Relaxed structures: AsSb3Se3Te3

Hydrostatic pressure was applied to AsSb3Se3Te3. The atoms and the lattice relaxed at each pressure.

AsSb3Se3Te3 (Cm), at 2 GPa, relaxed in PBE+D3(BJ) (VASP):
{"group": "Cm", "cell": {"a": 14.227, "b": 3.99, "c": 9.404, "beta": 92.68}, "sites": [["As", "2a", 0.4768, 0.5, 0.2184], ["Sb", "2a", 0.0273, 0, 0.786], ["Sb", "2a", 0.2267, 0, 0.1945], ["Sb", "2a", 0.2803, 0.5, 0.8096], ["Se", "2a", 0.0586, 0.5, 0.3435], ["Se", "2a", 0.1836, 0, 0.6416], ["Se", "2a", 0.3655, 0, 0.0155], ["Te", "2a", 0.1259, 0.5, 0.9967], ["Te", "2a", 0.3262, 0.5, 0.3795], ["Te", "2a", 0.4291, 0, 0.6148]]}

AsSb3Se3Te3 (Cm), at 4 GPa, relaxed in PBE+D3(BJ) (VASP):
{"group": "Cm", "cell": {"a": 14.107, "b": 3.955, "c": 9.164, "beta": 92.25}, "sites": [["As", "2a", 0.4774, 0.5, 0.2165], ["Sb", "2a", 0.0279, 0, 0.789], ["Sb", "2a", 0.2255, 0, 0.1992], ["Sb", "2a", 0.2811, 0.5, 0.8033], ["Se", "2a", 0.0593, 0.5, 0.3479], ["Se", "2a", 0.1819, 0, 0.6325], ["Se", "2a", 0.3662, 0, 0.0149], ["Te", "2a", 0.1259, 0.5, 0.9978], ["Te", "2a", 0.326, 0.5, 0.3842], ["Te", "2a", 0.4288, 0, 0.6147]]}

AsSb3Se3Te3 (Cm), at 6 GPa, relaxed in PBE+D3(BJ) (VASP):
{"group": "Cm", "cell": {"a": 13.999, "b": 3.925, "c": 8.995, "beta": 91.92}, "sites": [["As", "2a", 0.4781, 0.5, 0.2145], ["Sb", "2a", 0.0277, 0, 0.792], ["Sb", "2a", 0.2247, 0, 0.2026], ["Sb", "2a", 0.2811, 0.5, 0.7985], ["Se", "2a", 0.0602, 0.5, 0.3511], ["Se", "2a", 0.1802, 0, 0.6261], ["Se", "2a", 0.3669, 0, 0.0144], ["Te", "2a", 0.1261, 0.5, 0.9989], ["Te", "2a", 0.3262, 0.5, 0.3872], ["Te", "2a", 0.4288, 0, 0.6147]]}
